Relaxed structures: SrF2

Shear strain was applied to SrF2 between [001] and [110]. The strain is the decrease of the right angle between them, in hundredths of a radian. Only the atoms relaxed in the strained cells.

SrF2 (Fm-3m), +1.5% shear strain between [001] and [110], relaxed in r2SCAN (VASP):
{"group": "C2/m", "cell": {"a": 7.049, "b": 4.099, "c": 4.099, "beta": 124.69}, "sites": [["F", "4i", 0.2499, 0.5, 0.252], ["Sr", "2a", 0, 0, 0]]}

SrF2 (Fm-3m), +1.5% shear strain between [001] and [110], relaxed in PBEsol (GPAW):
{"group": "C2/m", "cell": {"a": 7.01, "b": 4.076, "c": 4.076, "beta": 124.69}, "sites": [["F", "4i", 0.2499, 0.5, 0.2518], ["Sr", "2a", 0, 0, 0]]}

SrF2 (Fm-3m), +3% shear strain between [001] and [110], relaxed in r2SCAN (VASP):
{"group": "C2/m", "cell": {"a": 6.999, "b": 4.099, "c": 4.099, "beta": 124.11}, "sites": [["F", "4i", 0.2498, 0.5, 0.254], ["Sr", "2a", 0, 0, 0]]}

SrF2 (Fm-3m), +3% shear strain between [001] and [110], relaxed in PBEsol (GPAW):
{"group": "C2/m", "cell": {"a": 6.96, "b": 4.076, "c": 4.077, "beta": 124.11}, "sites": [["F", "4i", 0.2498, 0.5, 0.2536], ["Sr", "2a", 0, 0, 0]]}

SrF2 (Fm-3m), +4.5% shear strain between [001] and [110], relaxed in r2SCAN (VASP):
{"group": "C2/m", "cell": {"a": 6.949, "b": 4.099, "c": 4.1, "beta": 123.54}, "sites": [["F", "4i", 0.2495, 0.5, 0.2557], ["Sr", "2a", 0, 0, 0]]}

SrF2 (Fm-3m), +4.5% shear strain between [001] and [110], relaxed in PBEsol (GPAW):
{"group": "C2/m", "cell": {"a": 6.91, "b": 4.076, "c": 4.077, "beta": 123.54}, "sites": [["F", "4i", 0.2495, 0.5, 0.2552], ["Sr", "2a", 0, 0, 0]]}
